Tetragonal Zn5Se4Te from first principles

This crystal was derived from Pb5Se4Te (I4/mmm) by replacing Pb by Sn, then replacing Sn by Zn.

Method
r2SCAN: meta-GGA DFT (VASP), gave the structure
PBEsol: plane-wave DFT (VASP), relaxed for itself

Computing times, on virtual CPUs of a shared AMD EPYC server
Method | k-points | One run
r2SCAN (VASP) | 7×7×7 | 4.1 min on 6 CPUs
PBEsol (VASP) | 7×7×7 | 3.8 min on 1 CPU
HSE06 (VASP) | 4×4×4 | 27 min on 16 CPUs
One run is the wall time to compute the 10-atom cell from scratch, at fixed geometry with those k-points, plus any analysis of its bands, orbitals and charges, which differs between methods.

A machine-learned potential finds that this structure, once disturbed, distorts and gains at least 137 meV per atom. Optical values are for the mean permittivity over polarisations, from direct transitions, broadened by 0.1 eV or more, and lack excitons, local fields and phonons. They have a k-mesh of their own (10×10×10), which can leave them a few per cent off. Free electrons have Gaussian fillings of 0.2 eV here, and an assumed damping of 0.1 eV. In tests on transparent crystals, the index at 589 nm was typically 11% too high in PBEsol and 6% too high in r2SCAN. In tests on known metals, the reflectance of orange or red light was typically 5 points off, but up to 30 in coloured ones such as copper and gold.

Properties
Property | Method and value
Formation energy (eV/atom) | r2SCAN gives −0.448, PBEsol gives −0.341
Volume per atom (Å³) | r2SCAN gives 19.83, PBEsol gives 19.29
Reflectance at 589 nm (%) | r2SCAN gives 31.5, PBEsol gives 36.3
Refractive index at 589 nm | r2SCAN gives 3.53, PBEsol gives 3.92

It has no band gap in r2SCAN, and the states at the Fermi level are mainly Se p.

Experiment
A sample of this composition has been made, with a cell that fits F-43m (Suthagar et al., 2012).

Stability
At 0 K, PBEsol finds it unstable, with imaginary vibration at the zone centre (down to 32i cm⁻¹).

Structure
The crystal is tetragonal (I4/mmm). Its primitive cell in JSON:
{"lattice_angstrom": [[0.0, -3.8194, 0.0], [-3.8194, 0.0, 0.0], [1.9097, -1.9097, -13.5931]], "species": ["Se", "Se", "Se", "Se", "Te", "Zn", "Zn", "Zn", "Zn", "Zn"], "fractional": [[0.1042, 0.8958, 0.7917], [0.8958, 0.1042, 0.2083], [0.2982, 0.7018, 0.4037], [0.7018, 0.2982, 0.5963], [0.5, 0.5, 0.0], [0.0, 0.0, 0.0], [0.1999, 0.8001, 0.6001], [0.8001, 0.1999, 0.3999], [0.3926, 0.6074, 0.2149], [0.6074, 0.3926, 0.7851]]}